Relaxed structures: Zn2PN3

In Zn2PN3, one Zn atom in 12 was replaced by Ge or Te. All runs used one cell of 36 atoms, in which the atoms and the lattice relaxed.

Zn2PN3 (Cm), relaxed in r2SCAN (VASP):
{"group": "Cm", "cell": {"a": 5.449, "b": 9.335, "c": 4.927, "beta": 90.01}, "sites": [["N", "2a", 0.1181, 0.5, 0.6672], ["N", "2a", 0.382, 0, 0.1671], ["N", "4b", 0.1965, 0.1441, 0.5951], ["N", "4b", 0.3037, 0.3559, 0.0954], ["P", "2a", 0.1596, 0.5, 0.0129], ["P", "2a", 0.3405, 0, 0.5126], ["Zn", "4b", 0.1591, 0.1652, 0.9998], ["Zn", "4b", 0.3406, 0.3352, 0.5005]]}

Zn2PN3 (started in Cm), relaxed in PBEsol (VASP) (doubtful: it relaxed to a cell whose proportions differ from the given one's by over 8%):
{"group": "Cmc2_1", "cell": {"a": 9.306, "b": 5.435, "c": 4.939}, "sites": [["N", "4a", 0, 0.12, 0.6663], ["N", "8b", 0.1453, 0.3049, 0.0967], ["P", "4a", 0, 0.16, 0.0128], ["Zn", "8b", 0.1646, 0.3406, 0.4991]]}

Ge substituting for Zn in Zn2PN3 (Cm), 1 in 12, relaxed in r2SCAN (VASP):
36
Lattice="-4.7608 2.8287 -5.0118 4.6046 2.7209 -4.9242 0.0166 -5.4691 -4.9236" pbc="T T T"
P -0.117 1.922 -12.453
Zn -1.67 -0.812 -12.377
Zn 1.465 -0.868 -12.327
N -0.128 2.149 -10.749
N -1.382 -1.07 -10.365
N 1.313 -1.037 -10.344
P -0.013 -1.841 -9.957
P -0.118 3.653 -9.977
Zn 3.11 -1.856 -9.88
Ge -3.257 -1.761 -9.915
Zn -1.681 0.913 -9.918
Zn 1.46 0.924 -9.919
N -0.049 -2.056 -8.285
N -0.113 3.422 -8.274
N 3.311 -1.708 -7.863
N -1.445 1.134 -7.92
N 1.258 1.092 -7.911
N -3.333 -1.628 -7.828
P -0.109 -3.545 -7.484
P -0.08 1.899 -7.514
Zn -3.241 1.969 -7.482
Zn 1.516 -0.857 -7.433
Zn -1.555 -0.799 -7.377
Zn 3.06 1.861 -7.412
N -0.405 -3.144 -5.933
N -0.033 2.127 -5.808
N 1.32 -1.084 -5.43
N -1.381 -0.913 -5.362
N 3.316 1.646 -5.394
N -3.339 1.688 -5.445
P -0.081 -1.807 -5.046
Zn -1.561 0.966 -4.961
Zn 1.499 0.872 -4.921
N 0.01 -2.122 -3.316
N -1.418 1.073 -3.003
N 1.254 1.108 -2.906

Ge substituting for Zn in Zn2PN3 (Cm), 1 in 12, relaxed in PBEsol (VASP) (doubtful: it relaxed to a cell whose proportions differ from the given one's by over 8%):
36
Lattice="-4.7433 2.8092 -5.0122 4.6051 2.7161 -4.9331 0.0127 -5.4582 -4.9354" pbc="T T T"
P -0.107 1.9 -12.467
Zn -1.65 -0.824 -12.393
Zn 1.467 -0.875 -12.35
N -0.124 2.115 -10.754
N -1.365 -1.053 -10.394
N 1.339 -1.036 -10.368
P 0 -1.835 -9.974
P -0.105 3.631 -9.989
Zn 3.108 -1.859 -9.89
Ge -3.252 -1.758 -9.947
Zn -1.659 0.906 -9.926
Zn 1.467 0.916 -9.93
N -0.043 -2.044 -8.291
N -0.101 3.416 -8.277
N 3.294 -1.708 -7.886
N -1.443 1.117 -7.933
N 1.276 1.077 -7.927
N -3.32 -1.64 -7.842
P -0.104 -3.545 -7.498
Zn -3.23 1.944 -7.483
P -0.07 1.884 -7.521
Zn 1.513 -0.859 -7.434
Zn -1.552 -0.808 -7.39
Zn 3.063 1.853 -7.418
N -0.389 -3.161 -5.929
N -0.022 2.109 -5.807
N -3.323 1.664 -5.464
N 1.329 -1.076 -5.438
N -1.388 -0.915 -5.384
N 3.303 1.647 -5.41
P -0.078 -1.802 -5.048
Zn -1.548 0.961 -4.965
Zn 1.502 0.871 -4.922
N 0.005 -2.108 -3.315
N -1.418 1.061 -3.01
N 1.27 1.094 -2.91

Te substituting for Zn in Zn2PN3 (Cm), 1 in 12, relaxed in r2SCAN (VASP):
36
Lattice="-4.7602 2.767 -4.9951 4.7059 2.7748 -4.9397 -0.0339 -5.5419 -4.9676" pbc="T T T"
Zn -1.654 -0.867 -12.477
P -0.141 1.906 -12.453
Zn 1.549 -0.964 -12.348
N -0.227 2.069 -10.756
N -1.211 -0.943 -10.494
N 1.408 -1.099 -10.374
P 0.054 -1.868 -10.009
Zn 3.212 -1.891 -9.954
Zn 1.512 0.887 -9.958
P -0.132 3.575 -10.034
Zn -1.688 0.912 -9.92
Te -2.907 -2.119 -9.733
N -0.037 -2.105 -8.324
N -0.049 3.422 -8.308
N 3.335 -1.691 -7.948
N -1.407 1.124 -7.922
N 1.3 1.087 -7.938
N -3.407 -1.655 -7.683
P -0.093 -3.621 -7.512
Zn 1.523 -0.881 -7.465
Zn -3.271 1.896 -7.548
P -0.038 1.904 -7.532
Zn -1.543 -0.795 -7.352
Zn 3.109 1.872 -7.44
N -0.328 -3.243 -5.936
N 0.007 2.168 -5.828
N -3.465 1.395 -5.632
N 1.284 -1.093 -5.445
N -1.415 -0.987 -5.375
N 3.312 1.67 -5.412
P -0.098 -1.87 -5.069
Zn -1.587 0.92 -4.943
Zn 1.5 0.885 -4.944
N -0.044 -2.157 -3.346
N -1.345 1.03 -2.965
N 1.326 1.123 -2.915

Te substituting for Zn in Zn2PN3 (Cm), 1 in 12, relaxed in PBEsol (VASP) (doubtful: it relaxed to a cell whose proportions differ from the given one's by over 8%):
36
Lattice="-4.7376 2.7561 -5.0006 4.695 2.764 -4.9559 -0.0282 -5.5232 -4.9801" pbc="T T T"
Zn -1.632 -0.867 -12.509
P -0.124 1.892 -12.479
Zn 1.547 -0.962 -12.376
N -0.202 2.051 -10.771
N -1.197 -0.926 -10.539
N 1.428 -1.09 -10.404
P -0.118 3.566 -10.051
P 0.063 -1.858 -10.034
Zn 3.212 -1.885 -9.971
Zn 1.514 0.887 -9.978
Zn -1.669 0.909 -9.936
Te -2.884 -2.106 -9.761
N -0.032 -2.087 -8.338
N -0.039 3.419 -8.32
N 3.317 -1.688 -7.973
N 1.316 1.073 -7.962
N -1.405 1.108 -7.946
N -3.379 -1.666 -7.697
Zn -3.251 1.882 -7.558
P -0.088 -3.613 -7.53
Zn 1.518 -0.883 -7.476
P -0.028 1.89 -7.548
Zn 3.11 1.861 -7.452
Zn -1.528 -0.806 -7.372
N -0.32 -3.246 -5.944
N 0.011 2.146 -5.836
N -3.431 1.403 -5.639
N 1.296 -1.081 -5.464
N -1.416 -0.979 -5.397
N 3.296 1.671 -5.433
P -0.091 -1.862 -5.08
Zn -1.561 0.92 -4.951
Zn 1.498 0.881 -4.953
N -0.036 -2.138 -3.348
N -1.355 1.021 -2.978
N 1.331 1.109 -2.928
